Relaxed structures: NbMoO4

Biaxial strain was applied to NbMoO4 in the (010) plane. Positive strain is tensile. Indices refer to the conventional cell of the ordered crystal (C2/m). On the tetragonal axes of the simpler crystal in which Nb and Mo aren't told apart, (010) is of the type {100}. The atoms and the rest of the lattice relaxed, so that the only stress is the imposed one.

NbMoO4 (C2/m), unstable to distortion according to a learned potential, relaxed in PBEsol (Quantum ESPRESSO):
{"group": "C2/m", "cell": {"a": 9.264, "b": 3.981, "c": 7.956, "beta": 114.44}, "sites": [["Mo", "4i", 0.1259, 0.5, 0.9432], ["Nb", "4i", 0.1275, 0.5, 0.4346], ["O", "4i", 0.1192, 0.5, 0.6828], ["O", "4i", 0.1254, 0, 0.4347], ["O", "4i", 0.1265, 0, 0.9418], ["O", "4i", 0.1268, 0.5, 0.1898]]}

NbMoO4 (C2/m), -2.4% biaxial strain in the (010) plane, relaxed in r2SCAN (VASP):
{"group": "C2/m", "cell": {"a": 9.097, "b": 4.018, "c": 7.817, "beta": 113.44}, "sites": [["Mo", "4i", 0.1268, 0.5, 0.9435], ["Nb", "4i", 0.1307, 0.5, 0.4354], ["O", "4i", 0.1193, 0.5, 0.6822], ["O", "4i", 0.1238, 0, 0.4336], ["O", "4i", 0.1245, 0, 0.9408], ["O", "4i", 0.1309, 0.5, 0.1922]]}

NbMoO4 (C2/m), -2.4% biaxial strain in the (010) plane, relaxed in PBEsol (Quantum ESPRESSO):
{"group": "C2/m", "cell": {"a": 9.034, "b": 3.994, "c": 7.766, "beta": 114.41}, "sites": [["Mo", "4i", 0.1277, 0.5, 0.9421], ["Nb", "4i", 0.1283, 0.5, 0.4357], ["O", "4i", 0.1212, 0, 0.4334], ["O", "4i", 0.1223, 0, 0.9392], ["O", "4i", 0.1265, 0.5, 0.6879], ["O", "4i", 0.131, 0.5, 0.1904]]}

NbMoO4 (C2/m), -1.2% biaxial strain in the (010) plane, relaxed in r2SCAN (VASP):
{"group": "C2/m", "cell": {"a": 9.209, "b": 4.01, "c": 7.913, "beta": 113.44}, "sites": [["Mo", "4i", 0.1259, 0.5, 0.9441], ["Nb", "4i", 0.1298, 0.5, 0.4344], ["O", "4i", 0.1159, 0.5, 0.6794], ["O", "4i", 0.1262, 0, 0.4343], ["O", "4i", 0.1265, 0, 0.9419], ["O", "4i", 0.1287, 0.5, 0.1918]]}

NbMoO4 (C2/m), -1.2% biaxial strain in the (010) plane, relaxed in PBEsol (Quantum ESPRESSO):
{"group": "C2/m", "cell": {"a": 9.145, "b": 3.988, "c": 7.862, "beta": 114.41}, "sites": [["Mo", "4i", 0.1268, 0.5, 0.9425], ["Nb", "4i", 0.1279, 0.5, 0.4353], ["O", "4i", 0.1231, 0.5, 0.6857], ["O", "4i", 0.1232, 0, 0.4342], ["O", "4i", 0.1243, 0, 0.9404], ["O", "4i", 0.1288, 0.5, 0.1901]]}

NbMoO4 (C2/m), +1.2% biaxial strain in the (010) plane, relaxed in r2SCAN (VASP):
{"group": "C2/m", "cell": {"a": 9.432, "b": 3.991, "c": 8.105, "beta": 113.44}, "sites": [["Mo", "4i", 0.1199, 0.5, 0.946], ["Nb", "4i", 0.129, 0.5, 0.4354], ["O", "4i", 0.1077, 0.5, 0.6739], ["O", "4i", 0.1243, 0.5, 0.1929], ["O", "4i", 0.1304, 0, 0.4362], ["O", "4i", 0.1311, 0, 0.9454]]}

NbMoO4 (C2/m), +1.2% biaxial strain in the (010) plane, relaxed in PBEsol (Quantum ESPRESSO):
{"group": "C2/m", "cell": {"a": 9.368, "b": 3.975, "c": 8.053, "beta": 114.41}, "sites": [["Mo", "4i", 0.1249, 0.5, 0.9442], ["Nb", "4i", 0.1273, 0.5, 0.4342], ["O", "4i", 0.1152, 0.5, 0.6795], ["O", "4i", 0.1246, 0.5, 0.1898], ["O", "4i", 0.1274, 0, 0.435], ["O", "4i", 0.1282, 0, 0.9431]]}

NbMoO4 (C2/m), +2.4% biaxial strain in the (010) plane, relaxed in r2SCAN (VASP):
{"group": "C2/m", "cell": {"a": 9.544, "b": 3.984, "c": 8.202, "beta": 113.44}, "sites": [["Mo", "4i", 0.1073, 0.5, 0.953], ["Nb", "4i", 0.1308, 0.5, 0.4448], ["O", "4i", 0.1007, 0.5, 0.6707], ["O", "4i", 0.1239, 0.5, 0.1995], ["O", "4i", 0.1324, 0, 0.4407], ["O", "4i", 0.1473, 0, 0.9496]]}

NbMoO4 (C2/m), +2.4% biaxial strain in the (010) plane, relaxed in PBEsol (Quantum ESPRESSO):
{"group": "C2/m", "cell": {"a": 9.479, "b": 3.969, "c": 8.148, "beta": 114.41}, "sites": [["Mo", "4i", 0.1235, 0.5, 0.9455], ["Nb", "4i", 0.127, 0.5, 0.4337], ["O", "4i", 0.1109, 0.5, 0.6758], ["O", "4i", 0.1224, 0.5, 0.1898], ["O", "4i", 0.1297, 0, 0.4354], ["O", "4i", 0.1301, 0, 0.9448]]}

NbMoO4 (C2/m), +2.4% biaxial strain in the (010) plane, other dimensions held, relaxed in r2SCAN (VASP):
{"group": "C2/m", "cell": {"a": 9.544, "b": 4.002, "c": 8.202, "beta": 113.44}, "sites": [["Mo", "4i", 0.1076, 0.5, 0.9531], ["Nb", "4i", 0.1311, 0.5, 0.445], ["O", "4i", 0.1007, 0.5, 0.6706], ["O", "4i", 0.1236, 0.5, 0.1995], ["O", "4i", 0.1327, 0, 0.4411], ["O", "4i", 0.1473, 0, 0.95]]}

NbMoO4 (C2/m), +2.4% biaxial strain in the (010) plane, other dimensions held, relaxed in PBEsol (Quantum ESPRESSO):
{"group": "C2/m", "cell": {"a": 9.479, "b": 3.981, "c": 8.148, "beta": 114.41}, "sites": [["Mo", "4i", 0.1238, 0.5, 0.9458], ["Nb", "4i", 0.1271, 0.5, 0.4334], ["O", "4i", 0.1106, 0.5, 0.6754], ["O", "4i", 0.1227, 0.5, 0.1899], ["O", "4i", 0.1299, 0, 0.4352], ["O", "4i", 0.1304, 0, 0.9451]]}
